Ta2Ir5Mn (Amm2)

Ta2Ir5Mn was modelled from Ta2Ir5Co (Amm2) by replacing Co by Mn.

Method
VASP relaxed the cell in PBEsol, with PBE PAW potentials (Mn_pv, Ta_pv, Ir), a 500 eV cutoff, Gaussian smearing of 0.1 eV. That geometry also served for r2SCAN (VASP). A copy was also relaxed with the machine-learned potential PET-OMat-S.

Computing times, on virtual CPUs of a shared Intel Xeon server
Method | k-points | One run
PBEsol (VASP) | 9×8×8 | not given
r2SCAN (VASP) | 9×8×8 | not given
PET-OMat-S | n/a | under 1 s on 1 CPU
PBEsol+DMFT (w2dynamics) | 8×8×8 | 10 min on 8 CPUs
One run is the wall time to compute the 8-atom cell from scratch, at fixed geometry with those k-points, plus any analysis of its bands, orbitals and charges, which differs between methods. DMFT's k-points and times are for primitive cells, which can have fewer atoms, and one run covers its bands and all the iterations of its loop.

The formation energy's elemental references include antiferromagnetic fcc Mn. The density of states is a broadened average over interpolated bands, and can be 20% or more from the value at the Fermi level itself. The spins were started parallel, and another order may lie lower.

Structure
{"space_group": "Amm2 (No. 38)", "abc_angstrom": [4.43, 5.503, 9.481], "angles": [90, 90, 90], "sites": [["Mn", "2a", 0, 0, 0.4922], ["Ta", "2a", 0, 0, 0.0001], ["Ta", "2b", 0.5, 0, 0.669], ["Ir", "2b", 0.5, 0, 0.1711], ["Ir", "4d", 0, 0.2464, 0.2493], ["Ir", "4e", 0.5, 0.2432, 0.4201]]}

Stability
At 0 K, PET-OMat-S finds no imaginary vibration in a supercell of 64 atoms.

Properties
Property | PBEsol | PET-OMat-S | r2SCAN
Formation energy (eV/atom) | −0.577 | −0.588 | n/a
Spin moment per atom (μB) | 0.27 | n/a | 0.39
Volume per atom (Å³) | 14.44 | 14.90 | n/a
Bulk modulus (GPa) | n/a | 241 | n/a
Density of states at E_F (states/eV per atom) | 0.58 | n/a | 0.43

It has no band gap in PBEsol, and the states at the Fermi level are mainly Ir d and Mn d. Dynamical mean-field theory (PBEsol+DMFT in w2dynamics; U = 6 eV and J = 0.76 eV on Mn d) describes the paramagnet at 600 K. Such results depend on U and J. The paramagnet is a metal whose carriers scatter strongly off the large moments of Mn, so no mass enhancement is given. It has unscreened d moments of up to 2.4 μB.